Computed properties of Sc3Ir2Zn (P4/mmm)

The starting structure is a calculated one from the Alexandria database (agm002238619).

Our DFT code relaxed the cell in r2SCAN, with our DFT code's soft PAW datasets, plane waves to 500 eV, Gaussian smearing of 0.1 eV. A copy was also relaxed with the hybrid HSE06 (our DFT code).

Computing times, on virtual CPUs of a shared AMD EPYC server
Method | k-points | One run
r2SCAN (our DFT code) | 11×11×4 | 39 s on 1 CPU
LAK (VASP) | 11×11×4 | not given
HSE06 (our DFT code) | 9×9×3 | 35 s on 4 CPUs
HISS (our DFT code) | 9×9×3 | 32 s on 4 CPUs
One run is the wall time to compute the 6-atom cell from scratch, at fixed geometry with those k-points, plus any analysis of its bands, orbitals and charges, which differs between methods.

The plasma energy is the unscreened one, from the bands' slopes on the Fermi surface, which was sampled on a fine grid of its own, and not on the k-mesh. It is not the plasmon's energy, which is shifted by transitions between bands. Among metals that have been measured, Drude fits to optical data mostly come within 10% of such values for simple and noble metals. They are up to about 40% lower for transition metals and their compounds, and lower still for strongly correlated ones. The mean over directions is a root mean square. Spin-orbit coupling can matter with Ir: in tests on metals with 5d elements, it lowered the plasma energy by 5% typically and 17% at most. The resistivity is only the part that phonons cause in a perfect, ordered crystal, by the Boltzmann equation with harmonic phonons and no thermal expansion. In tests, half of 74 compounds measured 1.1 to 2 times r2SCAN's value, or 1.2 to 2.1 times PBEsol's, in part from their defects. A quarter measured more, carbides often several times as much, and a few about a third less than was computed. Spin-orbit coupling is left out, and can matter with Ir: in tests with Ta, W, Re, Ir and Pt, leaving it out put the resistivity 4 to 36% low. The mean over directions is the inverse of the mean conductivity, and is near a polycrystal's value. HSE06 tends to make a metal's bands too wide and its moments too large, so a GGA is often nearer to measurement.

data_Sc3Ir2Zn
_symmetry_space_group_name_H-M 'P4/mmm'
_symmetry_Int_Tables_number 123
_cell_length_a 3.204
_cell_length_b 3.204
_cell_length_c 10.032
_cell_angle_alpha 90
_cell_angle_beta 90
_cell_angle_gamma 90
loop_
_atom_site_label
_atom_site_fract_x
_atom_site_fract_y
_atom_site_fract_z
Sc1 0 0 0
Sc2 0 0 0.3234
Zn1 0.5 0.5 0.5
Ir1 0.5 0.5 0.1648

Method | Formation energy (eV/atom) | Volume per atom (Å³) | Resistivity from phonons at 300 K (mean over directions), in μΩ cm | Drude plasma energy (mean over directions), in eV
r2SCAN | −0.922 | 17.17 | 12.9 | 3.77
HSE06 | −0.990 | 17.22 | n/a | n/a

It has no band gap in r2SCAN. It has none in HSE06 or HISS either.

At 0 K, r2SCAN finds no imaginary vibration in a supercell of 192 atoms.